Relaxed structures: CoN

In CoN, every Co atom was replaced by Mn, Ni or Zn. Each began in the structure of CoN, and the atoms and the lattice relaxed within its symmetry.

CoN (F-43m), relaxed in BEEF-vdW (VASP):
{"group": "F-43m", "cell": {"a": 4.272}, "sites": [["Co", "4a", 0, 0, 0], ["N", "4c", 0.25, 0.25, 0.25]]}

CoN (F-43m), relaxed in SCAN (VASP):
{"group": "F-43m", "cell": {"a": 4.215}, "sites": [["Co", "4a", 0, 0, 0], ["N", "4c", 0.25, 0.25, 0.25]]}

CoN (F-43m), relaxed in HISS (our DFT code):
{"group": "F-43m", "cell": {"a": 4.178}, "sites": [["Co", "4a", 0, 0, 0], ["N", "4c", 0.25, 0.25, 0.25]]}

MnN (F-43m), relaxed in BEEF-vdW (VASP):
{"group": "F-43m", "cell": {"a": 4.276}, "sites": [["Mn", "4a", 0, 0, 0], ["N", "4c", 0.25, 0.25, 0.25]]}

MnN (F-43m), relaxed in SCAN (VASP):
{"group": "F-43m", "cell": {"a": 4.225}, "sites": [["Mn", "4a", 0, 0, 0], ["N", "4c", 0.25, 0.25, 0.25]]}

MnN (F-43m), relaxed in HISS (our DFT code):
{"group": "F-43m", "cell": {"a": 4.272}, "sites": [["Mn", "4a", 0, 0, 0], ["N", "4c", 0.25, 0.25, 0.25]]}

MnN (F-43m), relaxed in HSE06 (our DFT code):
{"group": "F-43m", "cell": {"a": 4.22}, "sites": [["Mn", "4a", 0, 0, 0], ["N", "4c", 0.25, 0.25, 0.25]]}

NiN (F-43m), relaxed in BEEF-vdW (VASP):
{"group": "F-43m", "cell": {"a": 4.355}, "sites": [["N", "4c", 0.25, 0.25, 0.25], ["Ni", "4a", 0, 0, 0]]}

NiN (F-43m), relaxed in SCAN (VASP):
{"group": "F-43m", "cell": {"a": 4.281}, "sites": [["N", "4c", 0.25, 0.25, 0.25], ["Ni", "4a", 0, 0, 0]]}

NiN (F-43m), relaxed in HSE06 (our DFT code):
{"group": "F-43m", "cell": {"a": 4.266}, "sites": [["N", "4c", 0.25, 0.25, 0.25], ["Ni", "4a", 0, 0, 0]]}

ZnN (F-43m), relaxed in r2SCAN (our DFT code):
{"group": "F-43m", "cell": {"a": 4.523}, "sites": [["N", "4c", 0.25, 0.25, 0.25], ["Zn", "4a", 0, 0, 0]]}

ZnN (F-43m), relaxed in BEEF-vdW (VASP):
{"group": "F-43m", "cell": {"a": 4.626}, "sites": [["N", "4c", 0.25, 0.25, 0.25], ["Zn", "4a", 0, 0, 0]]}

ZnN (F-43m), relaxed in LDA (GPAW):
{"group": "F-43m", "cell": {"a": 4.444}, "sites": [["N", "4c", 0.25, 0.25, 0.25], ["Zn", "4a", 0, 0, 0]]}

ZnN (F-43m), relaxed in SCAN (VASP):
{"group": "F-43m", "cell": {"a": 4.525}, "sites": [["N", "4c", 0.25, 0.25, 0.25], ["Zn", "4a", 0, 0, 0]]}

ZnN (F-43m), held on the lattice of CoN, relaxed in BEEF-vdW (VASP):
{"group": "F-43m", "cell": {"a": 4.272}, "sites": [["N", "4c", 0.25, 0.25, 0.25], ["Zn", "4a", 0, 0, 0]]}

ZnN (F-43m), held on the lattice of CoN, relaxed in SCAN (VASP):
{"group": "F-43m", "cell": {"a": 4.215}, "sites": [["N", "4c", 0.25, 0.25, 0.25], ["Zn", "4a", 0, 0, 0]]}
